Relaxed structures: LaBiO2Te

In LaBiO2Te, one Bi atom in 5 was replaced by Ge or Pb. All runs used one cell of 25 atoms, in which the atoms and the lattice relaxed.

LaBiO2Te (I4mm), relaxed in r2SCAN:
{"group": "I4mm", "cell": {"a": 4.072, "c": 12.856}, "sites": [["Bi", "2a", 0, 0, 0.6869], ["La", "2a", 0, 0, 0.9997], ["O", "4b", 0, 0.5, 0.0991], ["Te", "2a", 0, 0, 0.348]]}

Ge substituting for Bi in LaBiO2Te (I4mm), 1 in 5, spin-polarized, relaxed in r2SCAN:
25
Lattice="-2.012 -6.0797 6.4547 6.1793 -1.9619 6.5616 2.1183 6.2043 6.607" pbc="T T T"
Bi 0.068 0.089 4.13
O -0.01 -1.94 5.246
O 2.144 0.008 5.208
O 2.045 4.189 5.241
La 2.092 -2.04 6.436
La 2.049 2.094 6.479
Te 0.034 -4.099 8.5
Te 4.087 -4.046 8.468
Te 4.062 0.016 8.533
Te 4.092 4.152 8.545
Bi 2.15 -5.914 10.59
Bi 2.206 -1.855 10.593
Bi 2.183 2.23 10.712
Ge 6.684 2.621 10.719
O 2.112 -3.997 11.743
O 2.095 0.078 11.736
O 4.166 -5.983 11.8
O 4.095 -1.953 11.757
O 6.318 4.176 11.793
O 3.944 2.17 11.943
O 6.224 -0.156 11.987
La 4.175 0.135 13.013
La 4.138 -3.956 13.074
La 0.119 0.129 13.058
Te 6.207 -1.957 15.104

Ge substituting for Bi in LaBiO2Te (I4mm), 1 in 5, spin-polarized, relaxed in PBEsol:
25
Lattice="-1.9937 -6.0429 6.371 6.0776 -1.9824 6.432 2.0594 6.1038 6.4498" pbc="T T T"
O 2.087 -0.012 5.126
O 1.982 4.096 5.134
O -0.018 -1.962 5.158
La 2.04 -2.04 6.332
La 2.006 2.037 6.366
Te 0.018 -4.051 8.385
Te 4.03 -4.026 8.373
Te 3.998 -0.006 8.399
Te 4.036 4.082 8.407
Bi 2.087 -5.961 10.369
Bi 2.103 -1.948 10.37
Bi 6.107 -1.915 10.439
Bi 2.128 2.115 10.444
Ge 6.461 2.435 10.488
O 2.052 -3.996 11.54
O 4.028 -1.991 11.549
O 2.033 0.026 11.534
O 6.16 4.05 11.545
O 4.066 -5.996 11.594
O 6.11 -0.124 11.696
O 3.943 2.084 11.66
La 4.059 -3.98 12.837
La 0.074 0.067 12.815
La 4.091 0.076 12.761
Te 6.099 -1.983 14.839

Ge substituting for Bi in LaBiO2Te (I4mm), 1 in 5, spin-polarized, relaxed in r2SCAN+rVV10:
25
Lattice="-2.0098 -6.061 6.4142 6.1337 -1.9753 6.4902 2.0874 6.1454 6.5192" pbc="T T T"
O -0.02 -1.948 5.199
O 2.122 -0.007 5.157
O 2.013 4.136 5.167
La -1.999 -6.054 6.42
La 2.067 -2.042 6.39
La 2.026 2.061 6.424
Te 0.03 -4.081 8.434
Te 4.061 -4.034 8.405
Te 4.044 0.012 8.458
Te 4.062 4.113 8.46
Bi 2.111 -5.939 10.484
Bi 2.152 -1.913 10.483
Bi 6.171 -1.907 10.564
Bi 2.146 2.161 10.577
Ge 6.592 2.532 10.583
O 2.078 -3.997 11.63
O 4.057 -1.982 11.637
O 2.056 0.04 11.62
O 6.244 4.101 11.644
O 4.113 -5.992 11.687
O 6.167 -0.165 11.836
O 3.924 2.118 11.791
La 4.13 0.096 12.885
La 4.098 -3.974 12.966
Te 6.153 -1.979 14.952

Pb substituting for Bi in LaBiO2Te (I4mm), 1 in 5, spin-polarized, relaxed in r2SCAN:
{"group": "I4", "cell": {"a": 9.114, "c": 13.203}, "sites": [["Bi", "8c", 0.1021, 0.6994, 0.0172], ["La", "2a", 0, 0, 0.1976], ["La", "8c", 0.0991, 0.7006, 0.6964], ["O", "4b", 0, 0.5, 0.0985], ["O", "8c", 0.0951, 0.2008, 0.1017], ["O", "8c", 0.1066, 0.2107, 0.6054], ["Pb", "2a", 0, 0, 0.5055], ["Te", "2a", 0, 0, 0.8484], ["Te", "8c", 0.0989, 0.6976, 0.3512]]}

Pb substituting for Bi in LaBiO2Te (I4mm), 1 in 5, spin-polarized, relaxed in PBEsol:
{"group": "I4", "cell": {"a": 9.046, "c": 12.916}, "sites": [["Bi", "8c", 0.1025, 0.6996, 0.0134], ["La", "2a", 0, 0, 0.1975], ["La", "8c", 0.0991, 0.7005, 0.6965], ["O", "4b", 0, 0.5, 0.0991], ["O", "8c", 0.0957, 0.2006, 0.1019], ["O", "8c", 0.1056, 0.2089, 0.6059], ["Pb", "2a", 0, 0, 0.5037], ["Te", "2a", 0, 0, 0.8527], ["Te", "8c", 0.0979, 0.6969, 0.3533]]}

Pb substituting for Bi in LaBiO2Te (I4mm), 1 in 5, spin-polarized, relaxed in r2SCAN+rVV10:
{"group": "I4", "cell": {"a": 9.079, "c": 13.064}, "sites": [["Bi", "8c", 0.1023, 0.6995, 0.0159], ["La", "2a", 0, 0, 0.1985], ["La", "8c", 0.0991, 0.7005, 0.6971], ["O", "4b", 0, 0.5, 0.0984], ["O", "8c", 0.0954, 0.2006, 0.1014], ["O", "8c", 0.1063, 0.21, 0.6051], ["Pb", "2a", 0, 0, 0.5053], ["Te", "2a", 0, 0, 0.8497], ["Te", "8c", 0.0991, 0.6977, 0.3519]]}
